Relaxed structures: Ni4GeSi3

Biaxial strain was applied to Ni4GeSi3 in the (0001) plane. Positive strain is tensile. Indices refer to the conventional cell of the ordered crystal (R3). On the cubic axes of the simpler crystal in which Si and Ge aren't told apart, (0001) is of the type {111}. The atoms and the rest of the lattice relaxed, so that the only stress is the imposed one.

Ni4GeSi3 (R3), relaxed in PBE (GPAW):
{"group": "R3", "cell": {"a": 6.438, "c": 8.018}, "sites": [["Ge", "3a", 0, 0, 0.6524], ["Ni", "3a", 0, 0, 0.3463], ["Ni", "9b", 0.0957, 0.6895, 0.5526], ["Si", "9b", 0.0407, 0.2674, 0.1145]]}

Ni4GeSi3 (R3), relaxed in LDA (CP2K):
{"group": "R3", "cell": {"a": 6.295, "c": 7.809}, "sites": [["Ge", "3a", 0, 0, 0.6533], ["Ni", "3a", 0, 0, 0.3471], ["Ni", "9b", 0.0962, 0.6905, 0.5521], ["Si", "9b", 0.0413, 0.2681, 0.1144]]}

Ni4GeSi3 (R3), -1% biaxial strain in the (0001) plane, relaxed in PBE (GPAW):
{"group": "R3", "cell": {"a": 6.374, "c": 8.109}, "sites": [["Ge", "3a", 0, 0, 0.6515], ["Ni", "3a", 0, 0, 0.3459], ["Ni", "9b", 0.0973, 0.6898, 0.553], ["Si", "9b", 0.0413, 0.2671, 0.1145]]}

Ni4GeSi3 (R3), -1% biaxial strain in the (0001) plane, relaxed in r2SCAN (VASP):
{"group": "R3", "cell": {"a": 6.298, "c": 7.987}, "sites": [["Ge", "3a", 0, 0, 0.6512], ["Ni", "3a", 0, 0, 0.3478], ["Ni", "9b", 0.0977, 0.6907, 0.5524], ["Si", "9b", 0.0403, 0.2654, 0.1147]]}

Ni4GeSi3 (R3), -1% biaxial strain in the (0001) plane, relaxed in LDA (CP2K):
{"group": "R3", "cell": {"a": 6.233, "c": 7.9}, "sites": [["Ge", "3a", 0, 0, 0.6524], ["Ni", "3a", 0, 0, 0.3467], ["Ni", "9b", 0.098, 0.6908, 0.5525], ["Si", "9b", 0.0419, 0.2678, 0.1144]]}

Ni4GeSi3 (R3), -0.5% biaxial strain in the (0001) plane, relaxed in PBE (GPAW):
{"group": "R3", "cell": {"a": 6.406, "c": 8.063}, "sites": [["Ge", "3a", 0, 0, 0.6519], ["Ni", "3a", 0, 0, 0.3462], ["Ni", "9b", 0.0965, 0.6897, 0.5528], ["Si", "9b", 0.041, 0.2672, 0.1145]]}

Ni4GeSi3 (R3), -0.5% biaxial strain in the (0001) plane, relaxed in r2SCAN (VASP):
{"group": "R3", "cell": {"a": 6.33, "c": 7.943}, "sites": [["Ge", "3a", 0, 0, 0.6516], ["Ni", "3a", 0, 0, 0.3478], ["Ni", "9b", 0.0969, 0.6905, 0.5522], ["Si", "9b", 0.04, 0.2657, 0.1147]]}

Ni4GeSi3 (R3), -0.5% biaxial strain in the (0001) plane, relaxed in LDA (CP2K):
{"group": "R3", "cell": {"a": 6.264, "c": 7.854}, "sites": [["Ge", "3a", 0, 0, 0.6528], ["Ni", "3a", 0, 0, 0.3469], ["Ni", "9b", 0.0971, 0.6906, 0.5523], ["Si", "9b", 0.0416, 0.2679, 0.1145]]}

Ni4GeSi3 (R3), +0.5% biaxial strain in the (0001) plane, relaxed in PBE (GPAW):
{"group": "R3", "cell": {"a": 6.471, "c": 7.974}, "sites": [["Ge", "3a", 0, 0, 0.6529], ["Ni", "3a", 0, 0, 0.3464], ["Ni", "9b", 0.0948, 0.6893, 0.5524], ["Si", "9b", 0.0405, 0.2676, 0.1145]]}

Ni4GeSi3 (R3), +0.5% biaxial strain in the (0001) plane, relaxed in r2SCAN (VASP):
{"group": "R3", "cell": {"a": 6.393, "c": 7.859}, "sites": [["Ge", "3a", 0, 0, 0.6526], ["Ni", "3a", 0, 0, 0.3477], ["Ni", "9b", 0.0951, 0.6901, 0.5519], ["Si", "9b", 0.0395, 0.2664, 0.1147]]}

Ni4GeSi3 (R3), +0.5% biaxial strain in the (0001) plane, relaxed in LDA (CP2K):
{"group": "R3", "cell": {"a": 6.327, "c": 7.764}, "sites": [["Ge", "3a", 0, 0, 0.6539], ["Ni", "3a", 0, 0, 0.3472], ["Ni", "9b", 0.0951, 0.6903, 0.5519], ["Si", "9b", 0.041, 0.2683, 0.1144]]}

Ni4GeSi3 (R3), +1% biaxial strain in the (0001) plane, relaxed in PBE (GPAW):
{"group": "R3", "cell": {"a": 6.503, "c": 7.931}, "sites": [["Ge", "3a", 0, 0, 0.3465], ["Ni", "3a", 0, 0, 0.6534], ["Ni", "9b", 0.0225, 0.7604, 0.1145], ["Si", "9b", 0.1057, 0.3989, 0.5522]]}

Ni4GeSi3 (R3), +1% biaxial strain in the (0001) plane, relaxed in r2SCAN (VASP):
{"group": "R3", "cell": {"a": 6.425, "c": 7.817}, "sites": [["Ge", "3a", 0, 0, 0.3468], ["Ni", "3a", 0, 0, 0.6524], ["Ni", "9b", 0.0232, 0.7607, 0.1149], ["Si", "9b", 0.1057, 0.3999, 0.552]]}

Ni4GeSi3 (R3), +1% biaxial strain in the (0001) plane, relaxed in LDA (CP2K):
{"group": "R3", "cell": {"a": 6.358, "c": 7.719}, "sites": [["Ge", "3a", 0, 0, 0.3453], ["Ni", "3a", 0, 0, 0.6527], ["Ni", "9b", 0.0235, 0.7605, 0.115], ["Si", "9b", 0.1055, 0.3981, 0.5523]]}

Ni4GeSi3 (R3), +1% biaxial strain in the (0001) plane, other dimensions held, relaxed in PBE (GPAW):
{"group": "R3", "cell": {"a": 6.503, "c": 8.018}, "sites": [["Ge", "3a", 0, 0, 0.653], ["Ni", "3a", 0, 0, 0.3467], ["Ni", "9b", 0.0941, 0.688, 0.5523], ["Si", "9b", 0.0409, 0.2675, 0.1145]]}

Ni4GeSi3 (R3), +1% biaxial strain in the (0001) plane, other dimensions held, relaxed in r2SCAN (VASP):
{"group": "R3", "cell": {"a": 6.425, "c": 7.9}, "sites": [["Ge", "3a", 0, 0, 0.6526], ["Ni", "3a", 0, 0, 0.3479], ["Ni", "9b", 0.0945, 0.6888, 0.5518], ["Si", "9b", 0.0398, 0.2663, 0.1146]]}

Ni4GeSi3 (R3), +1% biaxial strain in the (0001) plane, other dimensions held, relaxed in LDA (CP2K):
{"group": "R3", "cell": {"a": 6.358, "c": 7.808}, "sites": [["Ge", "3a", 0, 0, 0.6541], ["Ni", "3a", 0, 0, 0.3475], ["Ni", "9b", 0.0945, 0.689, 0.5518], ["Si", "9b", 0.0414, 0.2683, 0.1143]]}
